Relaxed structures: Rh8Ni

Films of Rh8Ni with (110) faces were cut to different thicknesses. Each has the bulk's composition, and bare surfaces. Indices refer to the conventional cell of the ordered crystal (I4/mmm). On the cubic axes of the simpler crystal in which Ni and Rh aren't told apart, (110) is of the type {100}. The in-plane lattice was held at the bulk's, and all atoms relaxed.

Rh8Ni (I4/mmm), relaxed in r2SCAN:
{"group": "I4/mmm", "cell": {"a": 8.001, "c": 3.772}, "sites": [["Ni", "2a", 0, 0, 0], ["Rh", "8h", 0.1658, 0.1658, 0.5], ["Rh", "8i", 0, 0.3325, 0]]}

Rh8Ni (I4/mmm), relaxed in r2SCAN+rVV10:
{"group": "I4/mmm", "cell": {"a": 7.975, "c": 3.759}, "sites": [["Ni", "2a", 0, 0, 0], ["Rh", "8h", 0.1657, 0.1657, 0.5], ["Rh", "8i", 0, 0.3324, 0]]}

The (110) surface of Rh8Ni (I4/mmm), 5.6 Å film, relaxed in r2SCAN:
9
Lattice="5.9636 0.0005 0 -1.1931 3.5781 0 0 0 16.7435" pbc="T T F"
Rh 0 0 6.596
Rh 3.604 1.202 6.572
Rh 1.166 2.377 6.572
Rh 1.777 0.592 8.372
Ni -0.597 1.789 8.372
Rh 2.994 2.986 8.372
Rh 0 0 10.148
Rh 3.604 1.202 10.172
Rh 1.166 2.377 10.172

The (110) surface of Rh8Ni (I4/mmm), 5.6 Å film, relaxed in PBEsol:
9
Lattice="5.9331 0 0 -1.1873 3.5608 0 0 0 16.7435" pbc="T T F"
Rh 0 0 6.602
Rh 3.585 1.196 6.575
Rh 1.16 2.365 6.575
Rh 1.773 0.591 8.372
Ni -0.594 1.78 8.372
Rh 2.973 2.97 8.372
Rh 0 0 10.141
Rh 3.585 1.196 10.169
Rh 1.16 2.365 10.169

The (110) surface of Rh8Ni (I4/mmm), 5.6 Å film, relaxed in r2SCAN+rVV10:
9
Lattice="5.9439 0.0005 0 -1.1892 3.5663 0 0 0 16.7435" pbc="T T F"
Rh 0 0 6.595
Rh 3.592 1.198 6.571
Rh 1.163 2.369 6.571
Rh 1.77 0.59 8.372
Ni -0.595 1.783 8.372
Rh 2.984 2.977 8.372
Rh 0 0 10.148
Rh 3.592 1.198 10.172
Rh 1.163 2.369 10.172

The (110) surface of Rh8Ni (I4/mmm), 11.3 Å film, relaxed in r2SCAN:
18
Lattice="5.9636 0.0005 0 -1.1931 3.5781 0 0 0 22.372" pbc="T T F"
Rh 0 0 6.589
Rh 3.61 1.204 6.553
Rh 1.16 2.375 6.553
Rh 1.775 0.592 8.345
Rh 2.996 2.987 8.345
Ni -0.597 1.789 8.398
Rh 0 0 10.23
Rh 3.573 1.191 10.222
Rh 1.198 2.387 10.222
Rh -0.597 1.789 12.142
Rh 1.794 0.598 12.15
Rh 2.976 2.98 12.15
Ni 0 0 13.974
Rh 3.592 1.198 14.027
Rh 1.178 2.381 14.027
Rh 1.757 0.586 15.819
Rh -0.597 1.789 15.783
Rh 3.014 2.993 15.819

The (110) surface of Rh8Ni (I4/mmm), 11.3 Å film, relaxed in PBEsol:
18
Lattice="5.9331 0 0 -1.1873 3.5608 0 0 0 22.372" pbc="T T F"
Rh 0 0 6.606
Rh 3.59 1.197 6.57
Rh 1.156 2.364 6.57
Rh 1.77 0.59 8.359
Ni -0.594 1.78 8.401
Rh 2.976 2.971 8.359
Rh 0 0 10.237
Rh 3.556 1.186 10.231
Rh 1.19 2.375 10.231
Rh 1.784 0.595 12.141
Rh -0.594 1.78 12.135
Rh 2.962 2.966 12.141
Ni 0 0 13.971
Rh 3.57 1.19 14.013
Rh 1.176 2.37 14.013
Rh 1.75 0.583 15.802
Rh -0.594 1.78 15.766
Rh 2.996 2.977 15.802

The (110) surface of Rh8Ni (I4/mmm), 11.3 Å film, relaxed in r2SCAN+rVV10:
18
Lattice="5.9439 0.0005 0 -1.1892 3.5663 0 0 0 22.372" pbc="T T F"
Rh 0 0 6.597
Rh 3.598 1.2 6.56
Rh 1.157 2.367 6.56
Rh 1.768 0.59 8.353
Ni -0.595 1.783 8.404
Rh 2.986 2.977 8.353
Rh 0 0 10.233
Rh 3.561 1.188 10.225
Rh 1.193 2.379 10.225
Rh 1.788 0.596 12.147
Rh -0.595 1.783 12.139
Rh 2.967 2.971 12.147
Ni 0 0 13.968
Rh 3.581 1.194 14.019
Rh 1.174 2.373 14.019
Rh 1.752 0.584 15.812
Rh -0.595 1.783 15.775
Rh 3.003 2.983 15.812

The (110) surface of Rh8Ni (I4/mmm), 16.9 Å film, relaxed in r2SCAN:
27
Lattice="5.9636 0.0005 0 -1.1931 3.5781 0 0 0 28.0005" pbc="T T F"
Rh 3.61 1.204 6.534
Rh 1.16 2.375 6.534
Rh 0 0 6.572
Rh 1.78 0.593 8.327
Rh 2.991 2.985 8.327
Ni -0.597 1.789 8.384
Rh 0 0 10.215
Rh 3.578 1.193 10.216
Rh 1.192 2.385 10.216
Rh 1.788 0.596 12.131
Rh -0.597 1.789 12.126
Rh 2.983 2.982 12.131
Ni 0 0 14
Rh 3.594 1.198 14
Rh 1.177 2.38 14
Rh 1.788 0.596 15.87
Rh -0.597 1.789 15.874
Rh 2.983 2.982 15.87
Rh 0 0 17.785
Rh 3.578 1.193 17.785
Rh 1.192 2.385 17.785
Ni -0.597 1.789 19.616
Rh 1.78 0.593 19.674
Rh 2.991 2.985 19.674
Rh 0 0 21.429
Rh 3.61 1.204 21.467
Rh 1.16 2.375 21.467

The (110) surface of Rh8Ni (I4/mmm), 16.9 Å film, relaxed in PBEsol:
27
Lattice="5.9331 0 0 -1.1873 3.5608 0 0 0 28.0005" pbc="T T F"
Rh 0 0 6.605
Rh 3.59 1.197 6.567
Rh 1.156 2.364 6.567
Rh 1.774 0.592 8.356
Ni -0.594 1.78 8.403
Rh 2.972 2.969 8.356
Rh 0 0 10.237
Rh 3.56 1.187 10.238
Rh 1.186 2.374 10.238
Rh 1.779 0.593 12.137
Rh -0.594 1.78 12.133
Rh 2.967 2.968 12.137
Ni 0 0 14
Rh 3.572 1.191 14
Rh 1.174 2.37 14
Rh 1.779 0.593 15.863
Rh -0.594 1.78 15.867
Rh 2.967 2.968 15.863
Rh 0 0 17.763
Rh 3.56 1.187 17.763
Rh 1.186 2.374 17.763
Rh 1.774 0.592 19.644
Ni -0.594 1.78 19.597
Rh 2.972 2.969 19.644
Rh 0 0 21.395
Rh 3.59 1.197 21.434
Rh 1.156 2.364 21.434

The (110) surface of Rh8Ni (I4/mmm), 16.9 Å film, relaxed in r2SCAN+rVV10:
27
Lattice="5.9439 0.0005 0 -1.1892 3.5663 0 0 0 28.0005" pbc="T T F"
Rh 0 0 6.588
Rh 3.598 1.2 6.551
Rh 1.157 2.367 6.551
Rh 1.773 0.591 8.344
Rh 2.982 2.976 8.344
Ni -0.595 1.783 8.4
Rh 0 0 10.227
Rh 3.567 1.189 10.227
Rh 1.188 2.378 10.227
Rh 1.782 0.594 12.136
Rh -0.595 1.783 12.133
Rh 2.973 2.973 12.136
Ni 0 0 14
Rh 3.582 1.194 14
Rh 1.173 2.372 14
Rh 1.782 0.594 15.864
Rh -0.595 1.783 15.868
Rh 2.973 2.973 15.864
Rh 0 0 17.774
Rh 3.567 1.189 17.773
Rh 1.188 2.378 17.773
Ni -0.595 1.783 19.601
Rh 1.773 0.591 19.656
Rh 2.982 2.976 19.656
Rh 0 0 21.412
Rh 3.598 1.2 21.45
Rh 1.157 2.367 21.45

The (110) surface of Rh8Ni (I4/mmm), 22.5 Å film, relaxed in r2SCAN:
36
Lattice="5.9636 0.0005 0 -1.1931 3.5781 0 0 0 33.629" pbc="T T F"
Rh 3.612 1.204 6.518
Rh 1.159 2.374 6.518
Rh 0 0 6.557
Rh 1.781 0.594 8.312
Rh 2.99 2.985 8.312
Ni -0.597 1.789 8.369
Rh 0 0 10.198
Rh 3.579 1.193 10.201
Rh 1.192 2.385 10.201
Rh 1.788 0.596 12.114
Rh -0.597 1.789 12.111
Rh 2.983 2.982 12.114
Ni 0 0 13.991
Rh 3.592 1.198 13.986
Rh 1.178 2.381 13.986
Rh 1.786 0.595 15.864
Rh -0.597 1.789 15.863
Rh 2.985 2.983 15.864
Rh 0 0 17.766
Rh 3.581 1.194 17.766
Rh 1.189 2.384 17.766
Rh 1.775 0.592 19.643
Ni -0.597 1.789 19.638
Rh 2.996 2.987 19.643
Rh 0 0 21.518
Rh 3.579 1.193 21.515
Rh 1.191 2.385 21.515
Rh 1.788 0.596 23.428
Rh -0.597 1.789 23.431
Rh 2.982 2.982 23.428
Ni 0 0 25.26
Rh 3.586 1.196 25.317
Rh 1.184 2.383 25.317
Rh 1.755 0.585 27.111
Rh -0.597 1.789 27.072
Rh 3.015 2.993 27.111

The (110) surface of Rh8Ni (I4/mmm), 22.5 Å film, relaxed in PBEsol:
36
Lattice="5.9331 0 0 -1.1873 3.5608 0 0 0 33.629" pbc="T T F"
Rh 0 0 6.606
Rh 3.592 1.198 6.566
Rh 1.154 2.363 6.566
Rh 1.775 0.592 8.356
Ni -0.594 1.78 8.403
Rh 2.97 2.969 8.356
Rh 0 0 10.236
Rh 3.561 1.187 10.237
Rh 1.185 2.374 10.237
Rh 1.779 0.593 12.135
Rh -0.594 1.78 12.133
Rh 2.967 2.968 12.135
Ni 0 0 14.004
Rh 3.571 1.191 14
Rh 1.175 2.37 14
Rh 1.777 0.592 15.87
Rh -0.594 1.78 15.869
Rh 2.969 2.968 15.87
Rh 0 0 17.76
Rh 3.563 1.188 17.759
Rh 1.183 2.373 17.759
Rh 1.769 0.59 19.629
Ni -0.594 1.78 19.625
Rh 2.977 2.971 19.629
Rh 0 0 21.496
Rh 3.56 1.187 21.494
Rh 1.186 2.374 21.494
Rh 1.779 0.593 23.392
Rh -0.594 1.78 23.394
Rh 2.967 2.968 23.392
Ni 0 0 25.226
Rh 3.564 1.188 25.273
Rh 1.182 2.372 25.273
Rh -0.594 1.78 27.023
Rh 1.748 0.583 27.063
Rh 2.998 2.978 27.063

The (110) surface of Rh8Ni (I4/mmm), 22.5 Å film, relaxed in r2SCAN+rVV10:
36
Lattice="5.9439 0.0005 0 -1.1892 3.5663 0 0 0 33.629" pbc="T T F"
Rh 3.599 1.2 6.545
Rh 1.156 2.367 6.545
Rh 0 0 6.584
Rh 1.774 0.592 8.339
Rh 2.981 2.975 8.339
Ni -0.595 1.783 8.395
Rh 0 0 10.22
Rh 3.567 1.189 10.222
Rh 1.188 2.377 10.222
Rh 1.782 0.594 12.13
Rh -0.595 1.783 12.126
Rh 2.973 2.973 12.13
Ni 0 0 14
Rh 3.581 1.194 13.995
Rh 1.174 2.373 13.995
Rh 1.779 0.593 15.866
Rh -0.595 1.783 15.865
Rh 2.975 2.973 15.866
Rh 0 0 17.764
Rh 3.57 1.19 17.763
Rh 1.185 2.377 17.763
Rh 1.769 0.59 19.634
Ni -0.595 1.783 19.629
Rh 2.986 2.977 19.634
Rh 0 0 21.503
Rh 3.568 1.19 21.499
Rh 1.187 2.377 21.499
Rh 1.782 0.594 23.407
Rh -0.595 1.783 23.409
Rh 2.972 2.973 23.407
Ni 0 0 25.234
Rh 3.575 1.192 25.29
Rh 1.179 2.375 25.29
Rh -0.595 1.783 27.045
Rh 1.751 0.584 27.084
Rh 3.004 2.983 27.084
